Dy2Co2Cd (Pbam)

The starting structure is that of Sc2Ni2In (P4/mbm), with Sc replaced by Dy, Ni replaced by Co, and In replaced by Cd.

Method
VASP relaxed the atoms and the lattice in PBE, with PBE PAW potentials (Co, Cd, Dy_3), a 520 eV cutoff, Gaussian smearing of 0.1 eV and 7×4×2 k-points along the computed cell's own vectors. The spins are collinear and spin–orbit coupling is left out, so no moment has an orbital part. An atom's moment is the part within a sphere round it, so the atoms' moments needn't add up to the cell's. In a test, such moments on V to Ni lay typically 0.2 to 0.4 μB from measured ordered moments. In a test, a search of spin orders like the one below ended with antiparallel spins for three in four known antiferromagnets, and with parallel ones for seven in eight ferromagnets.

Computing times, on virtual CPUs of a shared server
Method | k-points | Work | Runs | Total CPU time
PBE (VASP) | 7×4×2 | 1 cell of 20 atoms, relaxed | 9 | 13 h
A total includes any relaxation, mostly from another method's geometry, and further runs for band edges, spin states, other properties or references, whose cells and meshes can differ.

The relaxed crystal lies within 0.1 Å of the higher symmetry P4/mbm. In a test of crystals so near a higher symmetry, about one in twenty had stopped over 1 meV per atom short of its minimum. The 4f electrons of Dy are frozen in the core, as in Dy³⁺, so no computed moment includes theirs. By Hund's rules the free ion has 10 μB, from spin and orbit together, and a crystal's field can lower that. The PBE formation energy is against the pure elements, each relaxed by the same method, and has no fitted corrections. In a test on known compounds, such values lay typically 0.05 eV per atom from measured enthalpies, and over 0.18 in one case of ten. It doesn't show whether the crystal is stable against other compounds.

Structure
The crystal is orthorhombic (Pbam). Its 20-atom cell in extended XYZ format, in Å:
20
Lattice="0 0 3.9088 7.1352 0 0 0 14.2034 0" pbc="T T T"
Co 2.759 6.314 0
Co 0.809 2.763 0
Co 6.327 4.339 0
Co 4.376 0.788 0
Co 2.759 13.415 0
Co 0.809 9.865 0
Co 6.327 11.441 0
Co 4.376 7.89 0
Cd 0 0 0
Cd 3.568 3.551 0
Cd 0 7.102 0
Cd 3.568 10.653 0
Dy 1.266 4.81 1.954
Dy 2.301 1.259 1.954
Dy 4.834 5.843 1.954
Dy 5.869 2.292 1.954
Dy 1.266 11.912 1.954
Dy 2.301 8.361 1.954
Dy 4.834 12.944 1.954
Dy 5.869 9.394 1.954

Spin moments in μB, without the 4f electrons of Dy, in the same order of atoms:
PBE: 0.63 0.72 0.63 −0.72 −0.63 −0.72 −0.63 0.72 0.00 0.00 0.00 0.00 −0.11 0.04 −0.11 −0.04 0.11 −0.04 0.11 0.04

Results
Property | Method and value
Net spin moment of the 20-atom cell, without the 4f electrons of Dy | PBE gives 0.00 μB
Formation energy | PBE gives −0.210 eV/atom
Volume | PBE gives 19.81 Å³ per atom

In PBE the state given has antiparallel spins that cancel, and no gap or one of under 0.1 eV. Its spins started with sizes of 2.5 μB on Co. The cell was doubled to hold this order. The crystal was first relaxed from a start with parallel spins, and two other patterns of signs were then tried at that geometry. The lower lay 10 meV per atom of Co below the first state, so it was relaxed in its turn and is the one given. The first had no atom with a moment of 0.1 μB or more, with a net moment of 0.03 μB for this cell. An order that wasn't tried may lie lower. The relaxation kept the symmetry of the atoms and their starting spins. Any distortions of under 0.02 Å were then averaged out. The crystal started in the space group P4/mbm and ended in Pbam. That change may belong to this one state at 0 K, and need not be seen in a sample.